Relaxed structures: HfGa2

Films of HfGa2 with (001) faces were cut to different thicknesses. Each has the bulk's composition, and bare surfaces. The in-plane lattice was held at the bulk's, and all atoms relaxed.

HfGa2 (I41/amd), relaxed in PBEsol (VASP):
{"group": "I4_1/amd", "origin": 2, "cell": {"a": 4.006, "c": 25.214}, "sites": [["Ga", "8e", 0, 0.25, 0.1257], ["Ga", "8e", 0, 0.25, 0.2869], ["Hf", "8e", 0, 0.25, 0.7994]]}

The (001) surface of HfGa2 (I41/amd), 6.3 Å film, relaxed in PBEsol (VASP):
6
Lattice="4.006 0 0 0 4.006 0 0 0 17.4408" pbc="T T F"
Ga 2.003 2.003 6.496
Hf 0 0 6.836
Ga 2.003 0 8.72
Ga 0 2.003 8.72
Hf 0 0 10.605
Ga 2.003 2.003 10.945

The (001) surface of HfGa2 (I41/amd), 12.6 Å film, relaxed in PBEsol (VASP):
12
Lattice="4.006 0 0 0 4.006 0 0 0 23.7441" pbc="T T F"
Ga 2.003 2.003 6.471
Hf 0 0 6.843
Ga 2.003 0 8.717
Ga 0 2.003 8.701
Hf 0 0 10.644
Ga 2.003 2.003 10.921
Ga 2.003 0 12.823
Hf 0 2.003 13.1
Ga 0 0 15.043
Ga 2.003 2.003 15.027
Hf 0 2.003 16.901
Ga 2.003 0 17.273

The (001) surface of HfGa2 (I41/amd), 18.9 Å film, relaxed in PBEsol (VASP):
18
Lattice="4.006 0 0 0 4.006 0 0 0 30.0473" pbc="T T F"
Ga 2.003 2.003 6.472
Hf 0 0 6.837
Ga 2.003 0 8.716
Ga 0 2.003 8.699
Hf 0 0 10.646
Ga 2.003 2.003 10.924
Ga 2.003 0 12.8
Hf 0 2.003 13.115
Ga 0 0 15.043
Ga 2.003 2.003 15.004
Hf 0 2.003 16.932
Ga 2.003 0 17.247
Ga 0 0 19.123
Hf 2.003 2.003 19.401
Ga 2.003 0 21.332
Ga 0 2.003 21.348
Hf 2.003 2.003 23.21
Ga 0 0 23.575
